Relaxed structures: SiS2

In SiS2, one Si atom in 12 was replaced by Ga, Ge or Sn. All runs used one cell of 36 atoms, in which the atoms and the lattice relaxed.

SiS2 (P21/c), relaxed in r2SCAN+D3(BJ)-ATM:
{"group": "P2_1/c", "cell": {"a": 6.232, "b": 7.821, "c": 5.849, "beta": 103.92}, "sites": [["S", "4e", 0.227, 0.6064, 0.5118], ["S", "4e", 0.2511, 0.1421, 0.4891], ["Si", "4e", 0.1217, 0.1352, 0.1162]]}

SiS2 (P21/c), relaxed in HSE06+D3(BJ):
{"group": "P2_1/c", "cell": {"a": 6.106, "b": 7.643, "c": 5.794, "beta": 104.25}, "sites": [["S", "4e", 0.2296, 0.1096, 0.5102], ["S", "4e", 0.258, 0.6369, 0.4976], ["Si", "4e", 0.1258, 0.6354, 0.122]]}

Ga substituting for Si in SiS2 (P21/c), 1 in 12, spin-polarized, relaxed in r2SCAN+D3(BJ):
36
Lattice="7.6476 0.0069 -5.7327 1.4059 -7.7482 -5.6995 -4.7892 7.7272 -5.6387" pbc="T T T"
Si 4.172 2.782 -13.497
Si 2.242 -1.03 -12.062
S 1.243 -2.768 -11.354
S 1.431 0.843 -11.44
S 4.371 2.836 -11.367
S 4.228 -0.812 -11.311
S 1.244 4.925 -11.321
Si 3.417 1.067 -10.684
Ga -2.749 1.062 -10.631
Si 1.535 -2.812 -9.236
Si 1.539 4.92 -9.21
S 3.72 -6.651 -8.591
S 0.765 -4.702 -8.616
S 6.976 -4.739 -8.639
S 3.545 -2.999 -8.562
S 6.757 -1.138 -8.555
S 3.69 1.075 -8.568
S 0.723 3.048 -8.575
S 0.534 -1.088 -8.484
S 3.523 4.705 -8.452
S 0.578 6.687 -8.491
S -2.456 1.058 -8.393
S -2.67 4.644 -8.448
Si 2.77 -4.875 -7.876
Si 2.715 2.821 -7.845
Si 0.819 -1.066 -6.364
Si 7.044 -1.067 -6.429
S 3.078 -4.84 -5.798
S 6.166 0.768 -5.841
S -0.155 -2.823 -5.656
S 0.019 0.813 -5.733
S 2.993 2.776 -5.73
S -3.398 6.764 -5.652
S 2.809 -0.854 -5.625
Si 2.013 1.03 -5.005
Si 0.12 -2.867 -3.536

Ga substituting for Si in SiS2 (P21/c), 1 in 12, spin-polarized, relaxed in rVV10:
36
Lattice="7.6114 0.0138 -5.7977 1.3993 -7.8214 -5.755 -4.7463 7.7975 -5.6848" pbc="T T T"
Si 4.189 2.809 -13.619
Si 2.228 -1.039 -12.192
S 1.22 -2.802 -11.479
S 1.416 0.856 -11.546
S 4.389 2.875 -11.463
S 4.238 -0.824 -11.422
S 1.231 4.964 -11.448
Si 3.428 1.079 -10.777
Ga -2.692 1.066 -10.716
Si 1.518 -2.835 -9.336
Si 1.531 4.969 -9.315
S 3.732 -6.72 -8.656
S 6.927 -4.781 -8.732
S 0.746 -4.745 -8.693
S 3.554 -3.02 -8.653
S 6.703 -1.132 -8.664
S 0.712 3.077 -8.653
S 0.512 -1.082 -8.58
S 3.71 1.077 -8.637
S 0.564 6.761 -8.589
S -2.614 4.686 -8.526
S 3.539 4.755 -8.539
S -2.401 1.048 -8.441
Si 2.777 -4.915 -7.94
Si 2.729 2.85 -7.91
Si 6.997 -1.069 -6.511
Si 0.805 -1.072 -6.436
S 6.115 0.786 -5.911
S 3.097 -4.862 -5.84
S 0.005 0.828 -5.78
S 3.012 2.816 -5.77
S -0.173 -2.859 -5.727
S 2.821 -0.862 -5.683
S -3.338 6.809 -5.712
Si 2.025 1.043 -5.039
Si 0.109 -2.894 -3.581

Ga substituting for Si in SiS2 (P21/c), 1 in 12, spin-polarized, relaxed in r2SCAN+D3(BJ)-ATM:
36
Lattice="7.6849 0.0073 -5.7336 1.4072 -7.7748 -5.7075 -4.8225 7.7534 -5.6534" pbc="T T T"
Si 4.177 2.791 -13.519
Si 2.245 -1.032 -12.074
S 1.433 0.843 -11.458
S 1.244 -2.769 -11.364
S 4.374 2.84 -11.388
S 4.231 -0.809 -11.324
S 1.246 4.949 -11.329
Ga -2.781 1.066 -10.657
Si 3.42 1.071 -10.703
Si 1.54 -2.822 -9.245
Si 1.54 4.938 -9.216
S 3.725 -6.668 -8.61
S 7.014 -4.752 -8.648
S 0.769 -4.714 -8.632
S 3.55 -3.014 -8.573
S 6.792 -1.15 -8.554
S 3.692 1.086 -8.586
S 0.723 3.064 -8.589
S 0.537 -1.1 -8.489
S -2.703 4.656 -8.463
S 3.525 4.718 -8.46
S 0.579 6.704 -8.495
S -2.485 1.069 -8.418
Si 2.774 -4.892 -7.893
Si 2.716 2.832 -7.86
Si 0.822 -1.071 -6.368
Si 7.08 -1.072 -6.427
S 3.084 -4.864 -5.814
S 6.203 0.767 -5.844
S -0.152 -2.827 -5.658
S 0.02 0.81 -5.744
S 2.994 2.779 -5.745
S -3.431 6.792 -5.666
S 2.813 -0.852 -5.631
Si 2.015 1.033 -5.017
Si 0.121 -2.878 -3.536

Ga substituting for Si in SiS2 (P21/c), 1 in 12, spin-polarized, relaxed in HSE06+D3(BJ):
36
Lattice="7.5829 -0.001 -5.6955 1.4126 -7.6145 -5.6484 -4.7082 7.5756 -5.5377" pbc="T T T"
Si 4.209 2.744 -13.335
Si 2.276 -0.994 -11.973
S 1.271 -2.735 -11.305
S 1.48 0.868 -11.342
S 4.237 -0.826 -11.192
S 4.413 2.82 -11.21
S 1.231 4.738 -11.23
Si 3.455 1.055 -10.559
Ga -2.562 0.977 -10.412
Si 1.548 -2.763 -9.186
Si 1.557 4.782 -9.136
S 0.777 -4.648 -8.568
S 6.925 -4.639 -8.557
S 3.722 -6.584 -8.476
S 3.542 -2.948 -8.494
S 0.538 -1.046 -8.452
S 6.689 -1.048 -8.479
S 0.589 6.572 -8.473
S 3.704 1.011 -8.445
S 0.742 2.948 -8.446
S 3.525 4.622 -8.367
S -2.597 4.603 -8.349
S -2.386 0.998 -8.195
Si 2.766 -4.81 -7.796
Si 2.735 2.751 -7.725
Si 7.024 -1.154 -6.381
Si 0.808 -1.038 -6.338
S 2.988 -4.723 -5.722
S 0.043 0.837 -5.68
S -0.21 -2.754 -5.62
S 2.789 -0.878 -5.586
S 6.062 0.629 -5.589
S 3.032 2.732 -5.626
S -3.311 6.571 -5.527
Si 2.024 0.999 -4.931
Si 0.122 -2.775 -3.519

Ge substituting for Si in SiS2 (P21/c), 1 in 12, relaxed in r2SCAN+D3(BJ):
36
Lattice="7.5795 0.0065 -5.7006 1.3784 -7.8254 -5.6892 -4.7961 7.8167 -5.668" pbc="T T T"
Si 4.067 2.861 -13.516
Si 2.179 -1.052 -12.04
S 1.371 0.833 -11.44
S 4.333 2.818 -11.399
S 1.193 -2.793 -11.319
S -2.022 -0.906 -11.327
S 4.167 -0.823 -11.301
S 1.194 5.001 -11.305
Ge -2.795 1.079 -10.679
Si 3.358 1.061 -10.699
Si 1.486 -2.844 -9.205
Si 1.488 4.967 -9.19
S 3.653 -6.711 -8.597
S 6.881 -4.755 -8.612
S 0.697 -4.735 -8.603
S 3.64 1.102 -8.583
S 0.676 3.085 -8.584
S 3.492 -3.061 -8.511
S 0.504 -1.109 -8.463
S 6.68 -1.128 -8.492
S -2.506 1.112 -8.481
S 3.478 4.736 -8.456
S 0.525 6.722 -8.469
S -2.712 4.734 -8.44
Si 2.698 -4.946 -7.895
Si 2.668 2.851 -7.861
Si 6.969 -1.076 -6.376
Si 0.79 -1.069 -6.345
S 3.017 -4.932 -5.789
S 6.135 0.805 -5.794
S -0.015 0.817 -5.742
S 2.954 2.795 -5.746
S -0.185 -2.818 -5.628
S 2.782 -0.841 -5.618
Si 1.98 1.048 -5.023
Si 0.093 -2.869 -3.511

Ge substituting for Si in SiS2 (P21/c), 1 in 12, relaxed in rVV10:
36
Lattice="7.5736 0.0077 -5.7787 1.392 -7.8808 -5.746 -4.7574 7.8701 -5.7009" pbc="T T T"
Si 4.118 2.88 -13.631
Si 2.196 -1.06 -12.172
S 1.388 0.847 -11.549
S 4.383 2.853 -11.488
S 1.198 -2.825 -11.45
S 4.208 -0.837 -11.414
S 1.202 5.021 -11.434
Si 3.399 1.069 -10.788
Ge -2.725 1.085 -10.746
Si 1.495 -2.863 -9.31
Si 1.5 5.004 -9.294
S 3.701 -6.77 -8.664
S 0.709 -4.776 -8.684
S 6.872 -4.798 -8.716
S 0.687 3.1 -8.663
S 3.527 -3.072 -8.606
S 0.501 -1.104 -8.564
S 6.657 -1.125 -8.618
S 3.685 1.096 -8.648
S 0.527 6.785 -8.57
S -2.436 1.103 -8.507
S -2.653 4.771 -8.505
S 3.514 4.778 -8.541
Si 2.737 -4.978 -7.962
Si 2.704 2.871 -7.924
Si 6.95 -1.084 -6.477
Si 0.793 -1.078 -6.421
S 6.109 0.816 -5.876
S 3.062 -4.94 -5.834
S -0.01 0.83 -5.792
S 2.994 2.827 -5.784
S -0.193 -2.853 -5.703
S 2.81 -0.856 -5.676
S -3.347 6.945 -5.684
Si 2.009 1.056 -5.058
Si 0.089 -2.891 -3.56

Ge substituting for Si in SiS2 (P21/c), 1 in 12, relaxed in r2SCAN+D3(BJ)-ATM:
36
Lattice="7.6165 0.0066 -5.7006 1.3791 -7.8507 -5.6971 -4.831 7.8418 -5.6834" pbc="T T T"
Si 4.07 2.87 -13.54
Si 2.181 -1.055 -12.052
S 1.372 0.832 -11.458
S 4.336 2.821 -11.421
S 1.193 -2.794 -11.328
S -2.056 -0.906 -11.348
S 4.17 -0.822 -11.314
S 1.194 5.023 -11.314
Ge -2.829 1.083 -10.707
Si 3.36 1.065 -10.718
Si 1.489 -2.853 -9.213
Si 1.489 4.983 -9.198
S 3.655 -6.727 -8.616
S 6.918 -4.766 -8.618
S 0.698 -4.746 -8.616
S 3.642 1.112 -8.602
S 0.676 3.099 -8.597
S 3.495 -3.075 -8.521
S 0.505 -1.119 -8.468
S 6.714 -1.139 -8.489
S -2.539 1.122 -8.507
S -2.746 4.746 -8.457
S 3.48 4.747 -8.466
S 0.525 6.738 -8.473
Si 2.7 -4.962 -7.911
Si 2.669 2.86 -7.877
Si 7.005 -1.08 -6.372
Si 0.791 -1.072 -6.349
S 3.02 -4.955 -5.804
S -0.014 0.816 -5.752
S 6.171 0.804 -5.796
S 2.956 2.797 -5.761
S -0.185 -2.821 -5.629
S 2.785 -0.84 -5.624
Si 1.981 1.052 -5.035
Si 0.093 -2.878 -3.51

Ge substituting for Si in SiS2 (P21/c), 1 in 12, relaxed in HSE06+D3(BJ):
36
Lattice="7.5161 0.0068 -5.6856 1.3901 -7.6506 -5.6427 -4.7073 7.6412 -5.589" pbc="T T T"
Si 4.099 2.795 -13.377
Si 2.2 -1.031 -11.967
S 1.211 -2.768 -11.262
S 1.406 0.839 -11.331
S 4.363 2.791 -11.268
S 4.181 -0.832 -11.221
S 1.216 4.854 -11.248
Si 3.387 1.038 -10.584
Ge -2.692 1.056 -10.53
Si 1.501 -2.78 -9.156
Si 1.504 4.858 -9.141
S 6.832 -4.672 -8.557
S 3.678 -6.598 -8.491
S 0.725 -4.656 -8.518
S 3.498 -2.968 -8.454
S 6.62 -1.064 -8.491
S 3.666 1.042 -8.477
S 0.707 2.99 -8.501
S 0.515 -1.049 -8.43
S -2.627 4.65 -8.356
S 3.487 4.657 -8.399
S 0.537 6.608 -8.434
S -2.411 1.048 -8.34
Si 2.72 -4.837 -7.804
Si 2.692 2.785 -7.77
Si 6.904 -1.051 -6.382
Si 0.798 -1.047 -6.32
S 6.082 0.815 -5.765
S 3.032 -4.786 -5.706
S 0.009 0.825 -5.681
S 2.974 2.768 -5.663
S -0.181 -2.791 -5.618
S 2.784 -0.849 -5.586
S -3.321 6.74 -5.575
Si 1.997 1.026 -4.956
Si 0.096 -2.803 -3.509

Sn substituting for Si in SiS2 (P21/c), 1 in 12, relaxed in r2SCAN+D3(BJ):
36
Lattice="7.5989 0.0334 -5.7304 1.3428 -7.8785 -5.7348 -4.7844 7.8413 -5.7012" pbc="T T T"
Si 4.094 2.883 -13.534
Si 2.171 -1.035 -12.121
S 1.354 0.85 -11.526
S 1.166 -2.765 -11.4
S 4.149 -0.795 -11.354
S 4.289 2.873 -11.409
S 1.179 5.008 -11.347
Si 3.331 1.088 -10.751
Sn -2.774 1.093 -10.74
Si 1.483 -2.83 -9.29
Si 1.491 5.001 -9.234
S 3.639 -6.725 -8.677
S 6.917 -4.791 -8.669
S 0.716 -4.728 -8.683
S 3.512 -3.041 -8.67
S 3.599 1.109 -8.635
S 0.656 3.129 -8.617
S 6.682 -1.177 -8.547
S 0.495 -1.117 -8.494
S -2.695 4.7 -8.499
S 3.474 4.748 -8.482
S 0.568 6.782 -8.51
S -2.463 1.105 -8.372
Si 2.734 -4.916 -8.011
Si 2.648 2.865 -7.902
Si 0.783 -1.094 -6.37
Si 6.957 -1.114 -6.426
S 3.099 -4.816 -5.923
S 6.059 0.753 -5.903
S -0.024 0.79 -5.754
S 2.937 2.789 -5.79
S -0.181 -2.857 -5.661
S -3.405 6.786 -5.724
S 2.775 -0.857 -5.64
Si 1.977 1.039 -5.056
Si 0.098 -2.925 -3.54

Sn substituting for Si in SiS2 (P21/c), 1 in 12, relaxed in rVV10:
36
Lattice="7.585 0.0347 -5.806 1.3527 -7.9355 -5.7925 -4.7439 7.8944 -5.7358" pbc="T T T"
Si 4.136 2.901 -13.649
Si 2.182 -1.045 -12.252
S 1.365 0.862 -11.635
S 1.165 -2.8 -11.531
S 4.182 -0.812 -11.463
S 4.334 2.906 -11.499
S 1.188 5.029 -11.474
Sn -2.702 1.093 -10.807
Si 3.365 1.095 -10.84
Si 1.482 -2.851 -9.395
Si 1.503 5.039 -9.336
S 0.718 -4.772 -8.767
S 6.895 -4.833 -8.768
S 3.537 -3.056 -8.765
S 3.681 -6.786 -8.744
S 6.651 -1.172 -8.673
S 3.64 1.103 -8.7
S 0.665 3.147 -8.695
S 0.485 -1.113 -8.595
S -2.636 4.734 -8.569
S 3.51 4.791 -8.565
S 0.569 6.846 -8.61
S -2.397 1.094 -8.397
Si 2.762 -4.952 -8.08
Si 2.681 2.886 -7.964
Si 6.934 -1.121 -6.527
Si 0.781 -1.103 -6.445
S 3.131 -4.823 -5.971
S 6.028 0.764 -5.983
S -0.022 0.803 -5.803
S 2.976 2.821 -5.826
S -3.347 6.813 -5.78
S -0.195 -2.892 -5.736
S 2.797 -0.874 -5.698
Si 2.003 1.045 -5.09
Si 0.09 -2.948 -3.591

Sn substituting for Si in SiS2 (P21/c), 1 in 12, relaxed in r2SCAN+D3(BJ)-ATM:
36
Lattice="7.6376 0.0334 -5.731 1.3444 -7.904 -5.7426 -4.8192 7.8665 -5.7154" pbc="T T T"
Si 4.1 2.892 -13.556
Si 2.174 -1.037 -12.132
S 1.357 0.851 -11.544
S 1.167 -2.765 -11.408
S 4.153 -0.793 -11.368
S 4.293 2.876 -11.43
S 1.178 5.03 -11.355
Sn -2.807 1.095 -10.767
Si 3.333 1.092 -10.77
Si 1.487 -2.838 -9.297
Si 1.491 5.017 -9.241
S 3.644 -6.74 -8.696
S 6.957 -4.804 -8.676
S 0.72 -4.739 -8.697
S 3.517 -3.055 -8.681
S 3.6 1.119 -8.652
S 0.655 3.144 -8.628
S 6.718 -1.189 -8.545
S 0.498 -1.128 -8.498
S -2.728 4.713 -8.513
S 3.476 4.759 -8.493
S 0.569 6.798 -8.514
S -2.492 1.116 -8.397
Si 2.738 -4.932 -8.027
Si 2.648 2.875 -7.917
Si 0.788 -1.098 -6.374
Si 6.994 -1.12 -6.422
S 3.106 -4.841 -5.938
S 6.097 0.75 -5.905
S -0.022 0.787 -5.763
S 2.939 2.792 -5.804
S -0.178 -2.86 -5.661
S -3.441 6.809 -5.734
S 2.779 -0.855 -5.645
Si 1.979 1.042 -5.067
Si 0.1 -2.934 -3.54

Sn substituting for Si in SiS2 (P21/c), 1 in 12, relaxed in HSE06+D3(BJ):
36
Lattice="7.5259 0.0316 -5.7129 1.354 -7.6994 -5.6867 -4.6923 7.6623 -5.6213" pbc="T T T"
Si 4.117 2.816 -13.39
Si 2.188 -1.018 -12.044
S 1.386 0.853 -11.412
S 1.181 -2.745 -11.341
S 4.157 -0.809 -11.269
S 4.317 2.841 -11.275
S 1.205 4.861 -11.289
Sn -2.673 1.07 -10.582
Si 3.356 1.061 -10.633
Si 1.491 -2.769 -9.237
Si 1.508 4.89 -9.184
S 3.661 -6.611 -8.566
S 0.737 -4.652 -8.597
S 6.854 -4.704 -8.607
S 3.51 -2.95 -8.604
S 0.501 -1.058 -8.46
S 6.616 -1.107 -8.545
S 3.627 1.047 -8.526
S 0.688 3.031 -8.535
S 0.578 6.663 -8.474
S -2.606 4.612 -8.417
S 3.483 4.67 -8.421
S -2.373 1.038 -8.229
Si 2.747 -4.811 -7.916
Si 2.672 2.798 -7.809
Si 6.887 -1.084 -6.432
Si 0.788 -1.071 -6.345
S 5.999 0.767 -5.871
S 3.101 -4.671 -5.836
S 0 0.799 -5.693
S 2.957 2.762 -5.704
S -3.319 6.617 -5.663
S -0.182 -2.828 -5.65
S 2.773 -0.867 -5.609
Si 1.992 1.015 -4.986
Si 0.099 -2.855 -3.538
